Relaxed structures: YCo2P2

One point defect at a time was put into YCo2P2: P vacancy; Co vacancy. The perfect cell has 30 atoms. Its lattice was held, and the atoms relaxed.

YCo2P2 (P-3m1), relaxed in r2SCAN:
{"group": "P-3m1", "cell": {"a": 3.715, "c": 6.357}, "sites": [["Co", "2d", "1/3", "2/3", 0.3679], ["P", "2d", "1/3", "2/3", 0.7098], ["Y", "1a", 0, 0, 0]]}

YCo2P2 (P-3m1), relaxed in PBEsol:
{"group": "P-3m1", "cell": {"a": 3.691, "c": 6.303}, "sites": [["Co", "2d", "1/3", "2/3", 0.3673], ["P", "2d", "1/3", "2/3", 0.7115], ["Y", "1a", 0, 0, 0]]}

A neutral P vacancy in YCo2P2 (P-3m1), 30-atom cell, relaxed in r2SCAN:
{"group": "P31m", "cell": {"a": 6.435, "c": 12.713}, "sites": [["Co", "1a", 0, 0, 0.3169], ["Co", "1a", 0, 0, 0.8119], ["Co", "2b", "1/3", "2/3", 0.3166], ["Co", "2b", "1/3", "2/3", 0.8168], ["Co", "3c", 0, 0.6493, 0.6835], ["Co", "3c", 0, 0.6675, 0.1847], ["P", "1a", 0, 0, 0.1451], ["P", "2b", "1/3", "2/3", 0.1453], ["P", "2b", "1/3", "2/3", 0.6445], ["P", "3c", 0, 0.666, 0.3565], ["P", "3c", 0, 0.6715, 0.8521], ["Y", "3c", 0, 0.3296, 0.5019], ["Y", "3c", 0, 0.3352, 0.9997]]}

A neutral P vacancy in YCo2P2 (P-3m1), 30-atom cell, relaxed in PBEsol:
{"group": "P31m", "cell": {"a": 6.393, "c": 12.606}, "sites": [["Co", "1a", 0, 0, 0.317], ["Co", "1a", 0, 0, 0.8115], ["Co", "2b", "1/3", "2/3", 0.317], ["Co", "2b", "1/3", "2/3", 0.8171], ["Co", "3c", 0, 0.6576, 0.6825], ["Co", "3c", 0, 0.6673, 0.1845], ["P", "1a", 0, 0, 0.1441], ["P", "2b", "1/3", "2/3", 0.1445], ["P", "2b", "1/3", "2/3", 0.6443], ["P", "3c", 0, 0.6661, 0.3575], ["P", "3c", 0, 0.6715, 0.8528], ["Y", "3c", 0, 0.3292, 0.5022], ["Y", "3c", 0, 0.3348, 0.9996]]}

A neutral Co vacancy in YCo2P2 (P-3m1), 30-atom cell, relaxed in r2SCAN:
{"group": "P31m", "cell": {"a": 6.435, "c": 12.713}, "sites": [["Co", "1a", 0, 0, 0.3158], ["Co", "2b", "1/3", "2/3", 0.3161], ["Co", "2b", "1/3", "2/3", 0.8149], ["Co", "3c", 0, 0.6642, 0.6844], ["Co", "3c", 0, 0.6659, 0.184], ["P", "1a", 0, 0, 0.1434], ["P", "1a", 0, 0, 0.6532], ["P", "2b", "1/3", "2/3", 0.1447], ["P", "2b", "1/3", "2/3", 0.6438], ["P", "3c", 0, 0.6581, 0.8542], ["P", "3c", 0, 0.6657, 0.3547], ["Y", "3c", 0, 0.3282, 0.5008], ["Y", "3c", 0, 0.3284, 0.9993]]}

A neutral Co vacancy in YCo2P2 (P-3m1), 30-atom cell, relaxed in PBEsol:
{"group": "P31m", "cell": {"a": 6.393, "c": 12.606}, "sites": [["Co", "1a", 0, 0, 0.3162], ["Co", "2b", "1/3", "2/3", 0.3164], ["Co", "2b", "1/3", "2/3", 0.8149], ["Co", "3c", 0, 0.6633, 0.6837], ["Co", "3c", 0, 0.6662, 0.1838], ["P", "1a", 0, 0, 0.1426], ["P", "1a", 0, 0, 0.6552], ["P", "2b", "1/3", "2/3", 0.1439], ["P", "2b", "1/3", "2/3", 0.6426], ["P", "3c", 0, 0.6626, 0.8543], ["P", "3c", 0, 0.6655, 0.3559], ["Y", "3c", 0, 0.3276, 0.5009], ["Y", "3c", 0, 0.3299, 0.9994]]}
